Monoclinic Al8C3Sn3 from first principles

This crystal was derived from Al8C3Si3 (C2/m; itself made from Al4C3 by substitution) by replacing Si by Sn.

Structure relaxed by PBEsol in the program Quantum ESPRESSO. Relaxed separately: the machine-learned potential PET-OMat-S.

Computing times, on virtual CPUs of a shared server
Method | k-points | One run
PBEsol (Quantum ESPRESSO) | 9×5×9 | 3.9 min on 16 CPUs
r2SCAN (VASP) | 9×5×9 | not given
PET-OMat-S | n/a | under 1 s on 1 CPU
One run is the wall time to compute the 14-atom cell from scratch, at fixed geometry with those k-points, plus any analysis of its bands, orbitals and charges, which differs between methods.

A machine-learned potential finds that this structure, once disturbed, distorts and gains at least 54 meV per atom. The density of states is a broadened average over interpolated bands, and can be 20% or more from the value at the Fermi level itself. The formation energy's elemental references include diamond-cubic C.

The crystal is monoclinic (C2/m). Its primitive cell in fractional coordinates:
a, b, c = 3.255, 7.117, 11.064 Å; α, β, γ = 107.07°, 98.46°, 90°
C 0.1918 0.3496 0.3836
C 0 0 0
C 0.8082 0.6504 0.6164
Al 0.2979 0.4968 0.5959
Al 0.2134 0.1023 0.4269
Al 0.0924 0.2613 0.1849
Al 0.4597 0.0973 0.9194
Al 0.7866 0.8977 0.5731
Al 0.7021 0.5032 0.4041
Al 0.5403 0.9027 0.0806
Al 0.9076 0.7387 0.8151
Sn 0.3523 0.2048 0.7046
Sn 0.6477 0.7952 0.2954
Sn 0.5 0.5 0

Method | Formation energy (eV/atom) | Volume per atom (Å³) | Bulk modulus (GPa) | Density of states within 0.4 eV of E_F (states/eV per atom)
PBEsol | 0.227 | 17.29 | n/a | 0.26
PET-OMat-S | 0.220 | 17.98 | 70 | n/a

It has no band gap in PBEsol.

At 0 K, PET-OMat-S finds it unstable, with imaginary vibration at the zone centre (down to 284i cm⁻¹). In PBEsol it is unstable against its elements.